Ru5Co4Ni (P4/m)

Ru5Co4Ni was modelled from Fe5Co4Ni (P4/m; itself made from CoFe by substitution) by replacing Fe by Ru.

Method
Structure relaxed by PBEsol in the program VASP. Also run on that structure: TM (VASP). Relaxed separately: the machine-learned potential MACE-MPA-0.

Computing times, on virtual CPUs of a shared AMD EPYC server
Method | k-points | One run
PBEsol (VASP) | 5×5×11 | not given
TM (VASP) | 5×5×11 | not given
MACE-MPA-0 | n/a | under 1 s on 1 CPU
PBEsol+DMFT (w2dynamics) | 10×6×6 | 8.7 min on 16 CPUs
One run is the wall time to compute the 10-atom cell from scratch, at fixed geometry with those k-points, plus any analysis of its bands, orbitals and charges, which differs between methods. DMFT's k-points and times are for primitive cells, which can have fewer atoms, and one run covers its bands and all the iterations of its loop.

The cell's proportions changed by 38% as it relaxed. TM is Tao and Mo's meta-GGA, which comes from an expansion of the density matrix. The density of states is a broadened average over interpolated bands, and can be 20% or more from the value at the Fermi level itself. Bulk Ru5Co4Ni was computed with parallel spins. At its relaxed geometry under PBEsol, one antiparallel start ends about 15 meV per magnetic atom higher, and no other order was tried.

Structure
data_Ru5Co4Ni
_symmetry_space_group_name_H-M 'P4/m'
_symmetry_Int_Tables_number 83
_cell_length_a 5.734
_cell_length_b 5.734
_cell_length_c 3.584
_cell_angle_alpha 90
_cell_angle_beta 90
_cell_angle_gamma 90
loop_
_atom_site_label
_atom_site_fract_x
_atom_site_fract_y
_atom_site_fract_z
Ru1 0.3011 0.1001 0
Ru2 0.5 0.5 0
Co1 0.2002 0.4032 0.5
Ni1 0 0 0.5

Stability
At 0 K, MACE-MPA-0 finds no imaginary vibration in a supercell of 80 atoms. In PBEsol it is unstable against its elements.

Properties
Property | PBEsol | MACE-MPA-0 | TM
Formation energy (eV/atom) | 0.160 | 0.188 | n/a
Spin moment per atom (μB) | 0.35 | n/a | 0.44
Volume per atom (Å³) | 11.78 | 12.42 | n/a
Bulk modulus (GPa) | n/a | 262 | n/a
Density of states within 0.4 eV of E_F (states/eV per atom) | 1.36 | n/a | 1.23

It has no band gap in PBEsol, and the states at the Fermi level are mainly Ru d and Co d. With 7×7×14 k-points in place of 5×5×11, PBEsol gives a spin moment per atom of 0.32 μB. Dynamical mean-field theory (PBEsol+DMFT in w2dynamics; U = 7.3 eV and J = 0.88 eV on Co d; U = 8.5 eV and J = 0.93 eV on Ni d; U = 4.7 eV and J = 0.62 eV on Ru d) describes the paramagnet at 600 K. Such results depend on U and J. The paramagnet is a Fermi liquid. It has a mass enhancement of 1.6 and no large unscreened d moment.